Crystal record: LaFe9Ge4 (I4/mcm)

The starting structure is that of LaFe9Si4 (I4/mcm), with Si replaced by Ge.

VASP relaxed the atoms and the lattice in PBE, with PBE PAW potentials (Fe_pv, Ge_d, La), a 520 eV cutoff, Gaussian smearing of 0.1 eV and 5×5×5 k-points along the computed cell's own vectors. The spins are collinear and spin–orbit coupling is left out, so no moment has an orbital part. An atom's moment is the part within a sphere round it, so the atoms' moments needn't add up to the cell's. In a test, such moments on V to Ni lay typically 0.2 to 0.4 μB from measured ordered moments.

Computing times, on virtual CPUs of a shared server
Method | k-points | Work | Runs | Total CPU time
PBE (VASP) | 5×5×5 | 1 cell of 28 atoms, relaxed | 2 | 4.8 h
A total includes any relaxation, mostly from another method's geometry, and further runs for band edges, spin states, other properties or references, whose cells and meshes can differ.

The PBE formation energy is against the pure elements, each relaxed by the same method, and has no fitted corrections. In a test on known compounds, such values lay typically 0.05 eV per atom from measured enthalpies, and over 0.18 in one case of ten. It doesn't show whether the crystal is stable against other compounds.

The crystal is tetragonal (I4/mcm). Its 28-atom cell in POSCAR format:
LaFe9Ge4
1.0
-4.0585 4.0585 5.9306
4.0585 -4.0585 5.9306
4.0585 4.0585 -5.9306
Fe Ge La
18 8 2
Direct
0.7018 0.5622 0.264
0.4365 0.9365 0.7225
0.5 0 0.5
0.7141 0.4365 0.5
0.0635 0.7859 0.5
0.2018 0.9378 0.1396
0.5635 0.0635 0.2775
0.2982 0.4378 0.736
0.7859 0.2859 0.7225
0.9378 0.7982 0.736
0.9365 0.2141 0.5
0.0622 0.2018 0.264
0.7982 0.0622 0.8604
0.5622 0.2982 0.8604
0 0.5 0.5
0.2141 0.7141 0.2775
0.2859 0.5635 0.5
0.4378 0.7018 0.1396
0.4446 0.3086 0.5
0.1914 0.0554 0.5
0.0554 0.5554 0.864
0.6914 0.1914 0.136
0.8086 0.9446 0.5
0.3086 0.8086 0.864
0.5554 0.6914 0.5
0.9446 0.4446 0.136
0.25 0.25 0
0.75 0.75 0

Spin moments in μB, in the same order of atoms:
PBE: 2.13 1.94 2.10 1.94 1.94 2.13 1.94 2.13 1.94 2.13 1.94 2.13 2.13 2.13 2.10 1.94 1.94 2.13 −0.10 −0.10 −0.10 −0.10 −0.10 −0.10 −0.10 −0.10 −0.17 −0.17

Property | Method and value
Net spin moment of the 28-atom cell | PBE gives 34.80 μB
Formation energy | PBE gives −0.212 eV/atom
Volume | PBE gives 13.96 Å³ per atom

In PBE the state given has parallel spins, and no gap or one of under 0.1 eV. Its spins started with sizes of 3 μB on Fe. The crystal was relaxed from a start with parallel spins. No other order was tried, so the true one is left open. The relaxation kept the symmetry of the atoms and their starting spins. Any distortions of under 0.02 Å were then averaged out.